Computed properties of CuZnS2 (Pmc21)

The starting structure is that of ZnS (P6_3mc), with 1/2 of the Zn replaced by Cu in one ordered arrangement.

VASP relaxed the cell in PBE, with PBE PAW potentials (S, Cu, Zn), a 500 eV cutoff, Gaussian smearing of 0.1 eV. A copy was also relaxed with the machine-learned potential PET-OMAD-S.

Computing times, on virtual CPUs of a shared server
Method | k-points | One run
PBE (VASP) | 10×6×6 | 3.6 min on 2 CPUs
PET-OMAD-S | n/a | under 1 s on 1 CPU
One run is the wall time to compute the 8-atom cell from scratch, at fixed geometry with those k-points, plus any analysis of its bands, orbitals and charges, which differs between methods.

The density of states is a broadened average over interpolated bands, and can be 20% or more from the value at the Fermi level itself. The formation energy's elemental references include the S8 molecule.

The crystal is orthorhombic (Pmc21). Its primitive cell in extended XYZ format, in Å:
8
Lattice="3.7273 0 0 0 6.5046 0 0 0 6.268" pbc="T T T"
S 0 2.13 3.903
S 1.864 1.035 0.838
S 1.864 5.469 3.972
S 0 4.375 0.769
Cu 1.864 1.081 3.109
Cu 1.864 5.423 6.243
Zn 0 2.159 6.253
Zn 0 4.345 3.119

Formation energy (eV/atom): PBE gives −0.433, PET-OMAD-S gives −0.458
Volume per atom (Å³): PBE gives 19.00, PET-OMAD-S gives 18.02
Bulk modulus (GPa): PET-OMAD-S gives 81
Density of states at E_F (states/eV per atom): PBE gives 0.67

It has no band gap in PBE, and the states at the Fermi level are mainly Cu d and S p.

At 0 K, PET-OMAD-S finds no imaginary vibration in a supercell of 64 atoms.